TaNb2Pd6Al3 (Cmmm)

This crystal was built from NbPd2Al (P4/mmm) by replacing 33.3% of the Nb by Ta in an ordered pattern.

Method
Structure relaxed by r2SCAN in our DFT code. Relaxed separately: the hybrid HSE06 (our DFT code), PBEsol (our DFT code) and the hybrid HISS+SOC (our DFT code).

Computing times, on virtual CPUs of a shared AMD EPYC server
Method | k-points | One run
r2SCAN (our DFT code) | 8×8×4 | 1.7 min on 1 CPU
r2SCAN (VASP) | 8×8×4 | not given
PBEsol (our DFT code) | 8×8×4 | 59 s on 1 CPU
OFR2 (VASP) | 8×8×4 | not given
SCAN (VASP) | 8×8×4 | not given
HSE06 (our DFT code) | 8×8×4 | 66 s on 8 CPUs
HISS+SOC (our DFT code) | 8×8×4 | 4.5 min on 16 CPUs
One run is the wall time to compute the 12-atom cell from scratch, at fixed geometry with those k-points, plus any analysis of its bands, orbitals and charges, which differs between methods.

HSE06 tends to make a metal's bands too wide and its moments too large, so a GGA is often nearer to measurement. HISS+SOC tends to make a metal's bands too wide and its moments too large, so a GGA is often nearer to measurement. HISS is a doubly range-separated hybrid on PBE, with exact exchange only at middle range. The density of states is a broadened average over interpolated bands, and can be 20% or more from the value at the Fermi level itself.

Structure
{"space_group": "Cmmm (No. 65)", "abc_angstrom": [4.083, 12.259, 7.231], "angles": [90, 90, 90], "sites": [["Al", "2c", 0, 0.5, 0.5], ["Al", "4j", 0, 0.1666, 0.5], ["Ta", "2b", 0, 0.5, 0], ["Nb", "4i", 0, 0.1677, 0], ["Pd", "4k", 0, 0, 0.2784], ["Pd", "8n", 0, 0.3341, 0.2803]]}

Properties
Formation energy (eV/atom): r2SCAN gives −0.617, HSE06 gives −0.723, PBEsol gives −0.630
Volume per atom (Å³): r2SCAN gives 15.08, HSE06 gives 15.02, PBEsol gives 14.85, HISS+SOC gives 14.95
Bulk modulus (GPa): PBEsol gives 196
Density of states within 0.4 eV of E_F (states/eV per atom): r2SCAN gives 0.58, HSE06 gives 0.48, PBEsol gives 0.60, HISS+SOC gives 0.45

It has no band gap in r2SCAN, and the states at the Fermi level are mainly Nb d and Pd d. It has none in HSE06 or HISS+SOC either.

Stability
At 0 K, r2SCAN finds no imaginary vibration at the zone centre.